Relaxed structures: BaZnBO3F

In BaZnBO3F, every Zn atom was replaced by Mg, Ca or Cd. Each began in the structure of BaZnBO3F, and the atoms and the lattice relaxed within its symmetry.

BaZnBO3F (P-6), relaxed in MS1 (VASP):
{"group": "P-6", "cell": {"a": 5.086, "c": 4.335}, "sites": [["B", "1f", "2/3", "1/3", 0.5], ["Ba", "1a", 0, 0, 0], ["F", "1c", "1/3", "2/3", 0], ["O", "3k", 0.3841, 0.0748, 0.5], ["Zn", "1d", "1/3", "2/3", 0.5]]}

BaZnBO3F (P-6), relaxed in LDA (SIESTA):
{"group": "P-6", "cell": {"a": 4.963, "c": 4.218}, "sites": [["B", "1f", "2/3", "1/3", 0.5], ["Ba", "1a", 0, 0, 0], ["F", "1c", "1/3", "2/3", 0], ["O", "3k", 0.3746, 0.0738, 0.5], ["Zn", "1d", "1/3", "2/3", 0.5]]}

BaMgBO3F (P-6), relaxed in r2SCAN (our DFT code):
{"group": "P-6", "cell": {"a": 5.16, "c": 4.092}, "sites": [["B", "1f", "2/3", "1/3", 0.5], ["Ba", "1a", 0, 0, 0], ["F", "1c", "1/3", "2/3", 0], ["Mg", "1d", "1/3", "2/3", 0.5], ["O", "3k", 0.3905, 0.0756, 0.5]]}

BaMgBO3F (P-6), relaxed in PBEsol (our DFT code):
{"group": "P-6", "cell": {"a": 5.141, "c": 4.072}, "sites": [["B", "1f", "2/3", "1/3", 0.5], ["Ba", "1a", 0, 0, 0], ["F", "1c", "1/3", "2/3", 0], ["Mg", "1d", "1/3", "2/3", 0.5], ["O", "3k", 0.3858, 0.0774, 0.5]]}

BaMgBO3F (P-6), relaxed in r2SCAN+D3(BJ)-ATM (our DFT code):
{"group": "P-6", "cell": {"a": 5.149, "c": 4.077}, "sites": [["B", "1f", "2/3", "1/3", 0.5], ["Ba", "1a", 0, 0, 0], ["F", "1c", "1/3", "2/3", 0], ["Mg", "1d", "1/3", "2/3", 0.5], ["O", "3k", 0.3899, 0.0756, 0.5]]}

BaMgBO3F (P-6), relaxed in MS1 (VASP):
{"group": "P-6", "cell": {"a": 5.182, "c": 4.105}, "sites": [["B", "1f", "2/3", "1/3", 0.5], ["Ba", "1a", 0, 0, 0], ["F", "1c", "1/3", "2/3", 0], ["Mg", "1d", "1/3", "2/3", 0.5], ["O", "3k", 0.3917, 0.0752, 0.5]]}

BaMgBO3F (P-6), relaxed in LDA (SIESTA):
{"group": "P-6", "cell": {"a": 5.076, "c": 4.043}, "sites": [["B", "1f", "2/3", "1/3", 0.5], ["Ba", "1a", 0, 0, 0], ["F", "1c", "1/3", "2/3", 0], ["Mg", "1d", "1/3", "2/3", 0.5], ["O", "3k", 0.3813, 0.0775, 0.5]]}

BaCaBO3F (P-6), unstable to distortion according to a learned potential, relaxed in PBEsol (our DFT code):
{"group": "P-6", "cell": {"a": 5.214, "c": 4.345}, "sites": [["B", "1f", "2/3", "1/3", 0.5], ["Ba", "1a", 0, 0, 0], ["Ca", "1d", "1/3", "2/3", 0.5], ["F", "1c", "1/3", "2/3", 0], ["O", "3k", 0.3651, 0.1366, 0.5]]}

BaCaBO3F (P-6), unstable to distortion according to a learned potential, relaxed in r2SCAN+D3(BJ)-ATM (our DFT code):
{"group": "P-6", "cell": {"a": 5.218, "c": 4.374}, "sites": [["B", "1f", "2/3", "1/3", 0.5], ["Ba", "1a", 0, 0, 0], ["Ca", "1d", "1/3", "2/3", 0.5], ["F", "1c", "1/3", "2/3", 0], ["O", "3k", 0.3663, 0.1395, 0.5]]}

BaCaBO3F (P-6), unstable to distortion according to a learned potential, relaxed in MS1 (VASP):
{"group": "P-6", "cell": {"a": 5.273, "c": 4.413}, "sites": [["B", "1f", "2/3", "1/3", 0.5], ["Ba", "1a", 0, 0, 0], ["Ca", "1d", "1/3", "2/3", 0.5], ["F", "1c", "1/3", "2/3", 0], ["O", "3k", 0.3678, 0.1424, 0.5]]}

BaCaBO3F (P-6), unstable to distortion according to a learned potential, relaxed in LDA (SIESTA):
{"group": "P-6", "cell": {"a": 5.111, "c": 4.326}, "sites": [["B", "1f", "2/3", "1/3", 0.5], ["Ba", "1a", 0, 0, 0], ["Ca", "1d", "1/3", "2/3", 0.5], ["F", "1c", "1/3", "2/3", 0], ["O", "3k", 0.3587, 0.1427, 0.5]]}

BaCdBO3F (P-6), unstable to distortion according to a learned potential, relaxed in r2SCAN (our DFT code):
{"group": "P-6", "cell": {"a": 5.214, "c": 4.439}, "sites": [["B", "1f", "2/3", "1/3", 0.5], ["Ba", "1a", 0, 0, 0], ["Cd", "1d", "1/3", "2/3", 0.5], ["F", "1c", "1/3", "2/3", 0], ["O", "3k", 0.3747, 0.1094, 0.5]]}

BaCdBO3F (P-6), unstable to distortion according to a learned potential, relaxed in PBEsol (our DFT code):
{"group": "P-6", "cell": {"a": 5.189, "c": 4.419}, "sites": [["B", "1f", "2/3", "1/3", 0.5], ["Ba", "1a", 0, 0, 0], ["Cd", "1d", "1/3", "2/3", 0.5], ["F", "1c", "1/3", "2/3", 0], ["O", "3k", 0.3722, 0.108, 0.5]]}

BaCdBO3F (P-6), unstable to distortion according to a learned potential, relaxed in r2SCAN+D3(BJ)-ATM (our DFT code):
{"group": "P-6", "cell": {"a": 5.2, "c": 4.426}, "sites": [["B", "1f", "2/3", "1/3", 0.5], ["Ba", "1a", 0, 0, 0], ["Cd", "1d", "1/3", "2/3", 0.5], ["F", "1c", "1/3", "2/3", 0], ["O", "3k", 0.3739, 0.1098, 0.5]]}

BaCdBO3F (P-6), unstable to distortion according to a learned potential, relaxed in MS1 (VASP):
{"group": "P-6", "cell": {"a": 5.255, "c": 4.475}, "sites": [["B", "1f", "2/3", "1/3", 0.5], ["Ba", "1a", 0, 0, 0], ["Cd", "1d", "1/3", "2/3", 0.5], ["F", "1c", "1/3", "2/3", 0], ["O", "3k", 0.3764, 0.1098, 0.5]]}

BaCdBO3F (P-6), unstable to distortion according to a learned potential, relaxed in LDA (SIESTA):
{"group": "P-6", "cell": {"a": 5.097, "c": 4.382}, "sites": [["B", "1f", "2/3", "1/3", 0.5], ["Ba", "1a", 0, 0, 0], ["Cd", "1d", "1/3", "2/3", 0.5], ["F", "1c", "1/3", "2/3", 0], ["O", "3k", 0.3658, 0.1095, 0.5]]}

BaCdBO3F (P-6), held on the lattice of BaZnBO3F, relaxed in r2SCAN (our DFT code):
{"group": "P-6", "cell": {"a": 5.062, "c": 4.294}, "sites": [["B", "1f", "2/3", "1/3", 0.5], ["Ba", "1a", 0, 0, 0], ["Cd", "1d", "1/3", "2/3", 0.5], ["F", "1c", "1/3", "2/3", 0], ["O", "3k", 0.3658, 0.1133, 0.5]]}

BaCdBO3F (P-6), held on the lattice of BaZnBO3F, relaxed in PBEsol (our DFT code):
{"group": "P-6", "cell": {"a": 5.037, "c": 4.274}, "sites": [["B", "1f", "2/3", "1/3", 0.5], ["Ba", "1a", 0, 0, 0], ["Cd", "1d", "1/3", "2/3", 0.5], ["F", "1c", "1/3", "2/3", 0], ["O", "3k", 0.3633, 0.1117, 0.5]]}

BaCdBO3F (P-6), held on the lattice of BaZnBO3F, relaxed in r2SCAN+D3(BJ)-ATM (our DFT code):
{"group": "P-6", "cell": {"a": 5.051, "c": 4.278}, "sites": [["B", "1f", "2/3", "1/3", 0.5], ["Ba", "1a", 0, 0, 0], ["Cd", "1d", "1/3", "2/3", 0.5], ["F", "1c", "1/3", "2/3", 0], ["O", "3k", 0.3653, 0.1136, 0.5]]}

BaCdBO3F (P-6), held on the lattice of BaZnBO3F, relaxed in MS1 (VASP):
{"group": "P-6", "cell": {"a": 5.086, "c": 4.335}, "sites": [["B", "1f", "2/3", "1/3", 0.5], ["Ba", "1a", 0, 0, 0], ["Cd", "1d", "1/3", "2/3", 0.5], ["F", "1c", "1/3", "2/3", 0], ["O", "3k", 0.3663, 0.1139, 0.5]]}

BaCdBO3F (P-6), held on the lattice of BaZnBO3F, relaxed in LDA (SIESTA):
{"group": "P-6", "cell": {"a": 4.963, "c": 4.218}, "sites": [["B", "1f", "2/3", "1/3", 0.5], ["Ba", "1a", 0, 0, 0], ["Cd", "1d", "1/3", "2/3", 0.5], ["F", "1c", "1/3", "2/3", 0], ["O", "3k", 0.3587, 0.1134, 0.5]]}
